Hf4TaNbC6 (C2/m)

Hf4TaNbC6 was modelled from Hf2NbC3 (P-3m1) by replacing 50% of the Nb by Mo in an ordered pattern, then replacing Mo by Ta.

r2SCAN: meta-GGA DFT, gave the structure
HSE06: hybrid DFT, relaxed for itself
PBEsol: plane-wave DFT, relaxed for itself
PET-OMat-S: machine-learned potential, relaxed for itself

Computing times, on virtual CPUs of a shared AMD EPYC server
Method | k-points | One run
r2SCAN | 9×6×9 | 2.7 min on 1 CPU
PBEsol | 9×6×9 | 1.8 min on 1 CPU
r2SCAN+rVV10+SOC | 9×6×9 | 1.8 min on 6 CPUs
HISS | 9×6×9 | 51 s on 16 CPUs
HSE06 | 9×6×9 | 62 s on 16 CPUs
PET-OMat-S | n/a | under 1 s on 1 CPU
One run is the wall time to compute the 12-atom cell from scratch, at fixed geometry with those k-points, plus any analysis of its bands, orbitals and charges, which differs between methods.

The formation energy's elemental references include diamond-cubic C. HSE06 tends to make a metal's bands too wide and its moments too large, so a GGA is often nearer to measurement. The density of states is a broadened average over interpolated bands, and can be 20% or more from the value at the Fermi level itself.

The crystal is monoclinic (C2/m). Its primitive cell in fractional coordinates:
a, b, c = 3.236, 5.606, 8.574 Å; α, β, γ = 70.93°, 79.12°, 90°
C 0.7498 0.7503 0.5003
C 0.2502 0.2497 0.4997
C 0.0801 0.4116 0.8399
C 0.5796 0.9148 0.8408
C 0.9199 0.5884 0.1601
C 0.4204 0.0852 0.1592
Ta 0 0 0
Nb 0.5 0.5 0
Hf 0.3344 0.6676 0.3313
Hf 0.8345 0.1681 0.3311
Hf 0.6656 0.3324 0.6687
Hf 0.1655 0.8319 0.6689

Property | r2SCAN | HSE06 | PBEsol | PET-OMat-S
Formation energy (eV/atom) | −1.027 | −0.975 | −0.915 | −0.897
Volume per atom (Å³) | 12.00 | 11.94 | 11.76 | 12.08
Bulk modulus (GPa) | n/a | n/a | 277 | 250
Density of states within 0.4 eV of E_F (states/eV per atom) | 0.23 | 0.19 | 0.25 | n/a
Shear modulus (GPa) | n/a | n/a | 209 | 180
Debye temperature from elasticity (K) | n/a | n/a | 592 | 552

It has no band gap in r2SCAN, and the states at the Fermi level are mainly C p, Hf d and Nb d. It has none in HISS or HSE06 either.

At 0 K, r2SCAN finds no imaginary vibration at the zone centre.